Relaxed structures: HfTi3O8

The amount of Ga in HfTi3O8 was varied, by putting it in place of one Ti atom (site 2 of 2) in cells of 48 and 24 atoms. In each cell the atoms and the lattice relaxed.

Ga substituting for Ti (site 2 of 2) in HfTi3O8 (C2/m), 8.33% Ga, spin-polarized, relaxed in PBEsol (VASP):
{"group": "C2/m", "cell": {"a": 9.308, "b": 12.06, "c": 9.277, "beta": 90.4}, "sites": [["Ga", "2a", 0, 0, 0], ["Hf", "2c", 0, 0, 0.5], ["Hf", "2d", 0, 0.5, 0.5], ["Hf", "4g", 0, 0.2494, 0], ["O", "4i", 0.1493, 0.5, 0.8452], ["O", "4i", 0.151, 0, 0.8433], ["O", "4i", 0.1594, 0.5, 0.3474], ["O", "4i", 0.1601, 0, 0.348], ["O", "8j", 0.0994, 0.3683, 0.6002], ["O", "8j", 0.0997, 0.3812, 0.1002], ["O", "8j", 0.1002, 0.1311, 0.6001], ["O", "8j", 0.102, 0.1201, 0.102], ["O", "8j", 0.1498, 0.2498, 0.3457], ["O", "8j", 0.1591, 0.2493, 0.847], ["Ti", "2b", 0, 0.5, 0], ["Ti", "4h", 0, 0.252, 0.5], ["Ti", "8j", 0.246, 0.1251, 0.2471], ["Ti", "8j", 0.2477, 0.1238, 0.7507]]}

Ga substituting for Ti (site 2 of 2) in HfTi3O8 (C2/m), 16.7% Ga, relaxed in PBEsol (VASP):
{"group": "C2/m", "cell": {"a": 13.093, "b": 6.028, "c": 9.282, "beta": 134.65}, "sites": [["Ga", "2a", 0, 0, 0], ["Hf", "2b", 0, 0.5, 0], ["Hf", "2c", 0, 0, 0.5], ["O", "4i", 0.1495, 0.5, 0.8026], ["O", "4i", 0.1515, 0, 0.3083], ["O", "4i", 0.1587, 0, 0.8112], ["O", "4i", 0.1597, 0.5, 0.312], ["O", "8j", 0.0995, 0.2631, 0.4995], ["O", "8j", 0.1021, 0.241, 0.9993], ["Ti", "2d", 0, 0.5, 0.5], ["Ti", "4e", 0.25, 0.25, 0], ["Ti", "4f", 0.25, 0.25, 0.5]]}
